Relaxed structures: Hf2ZrS3Se3

The amount of Nb in Hf2ZrS3Se3 was varied, by putting it in place of one Hf atom (site 2 of 2) in cells of 36 and 18 atoms. In each cell the atoms and the lattice relaxed.

Hf2ZrS3Se3 (P3m1), relaxed in r2SCAN+D3(BJ) (VASP):
{"group": "P3m1", "cell": {"a": 3.697, "c": 18.081}, "sites": [["Hf", "1a", 0, 0, 0.3294], ["Hf", "1a", 0, 0, 0.6626], ["S", "1c", "2/3", "1/3", 0.2534], ["S", "1c", "2/3", "1/3", 0.5866], ["S", "1c", "2/3", "1/3", 0.9181], ["Se", "1b", "1/3", "2/3", 0.0858], ["Se", "1b", "1/3", "2/3", 0.4176], ["Se", "1b", "1/3", "2/3", 0.7508], ["Zr", "1a", 0, 0, 0.9956]]}

Nb substituting for Hf (site 2 of 2) in Hf2ZrS3Se3 (P3m1), 12.5% Nb, spin-polarized, relaxed in r2SCAN+D3(BJ) (VASP):
{"group": "P3m1", "cell": {"a": 7.366, "c": 18.058}, "sites": [["Hf", "1a", 0, 0, 0.3297], ["Hf", "3d", 0, 0.5, 0.33], ["Hf", "3d", 0.5006, 0.0012, 0.6615], ["Nb", "1a", 0, 0, 0.6654], ["S", "1b", "1/3", "2/3", 0.2535], ["S", "1b", "1/3", "2/3", 0.5857], ["S", "1b", "1/3", "2/3", 0.9172], ["S", "3d", 0.3276, 0.1638, 0.5866], ["S", "3d", 0.3332, 0.1666, 0.9173], ["S", "3d", 0.3336, 0.1668, 0.2534], ["Se", "1c", "2/3", "1/3", 0.0858], ["Se", "1c", "2/3", "1/3", 0.4187], ["Se", "1c", "2/3", "1/3", 0.7507], ["Se", "3d", 0.1655, 0.3309, 0.751], ["Se", "3d", 0.1665, 0.333, 0.4184], ["Se", "3d", 0.1667, 0.3335, 0.0858], ["Zr", "1a", 0, 0, 0.9954], ["Zr", "3d", 0.5, 0, 0.9953]]}

Nb substituting for Hf (site 2 of 2) in Hf2ZrS3Se3 (P3m1), 12.5% Nb, spin-polarized, relaxed in PBE+D3(BJ) (VASP):
{"group": "P3m1", "cell": {"a": 7.301, "c": 17.699}, "sites": [["Hf", "1a", 0, 0, 0.3293], ["Hf", "3d", 0, 0.5, 0.3298], ["Hf", "3d", 0.5006, 0.0012, 0.6614], ["Nb", "1a", 0, 0, 0.6658], ["S", "1b", "1/3", "2/3", 0.2504], ["S", "1b", "1/3", "2/3", 0.5827], ["S", "1b", "1/3", "2/3", 0.9142], ["S", "3d", 0.3258, 0.1629, 0.5838], ["S", "3d", 0.3331, 0.1666, 0.9143], ["S", "3d", 0.3338, 0.1669, 0.2502], ["Se", "1c", "2/3", "1/3", 0.0886], ["Se", "1c", "2/3", "1/3", 0.4221], ["Se", "1c", "2/3", "1/3", 0.7543], ["Se", "3d", 0.1652, 0.3304, 0.7545], ["Se", "3d", 0.1664, 0.3328, 0.4218], ["Se", "3d", 0.1668, 0.3335, 0.0887], ["Zr", "1a", 0, 0, 0.995], ["Zr", "3d", 0.5, 0, 0.9948]]}
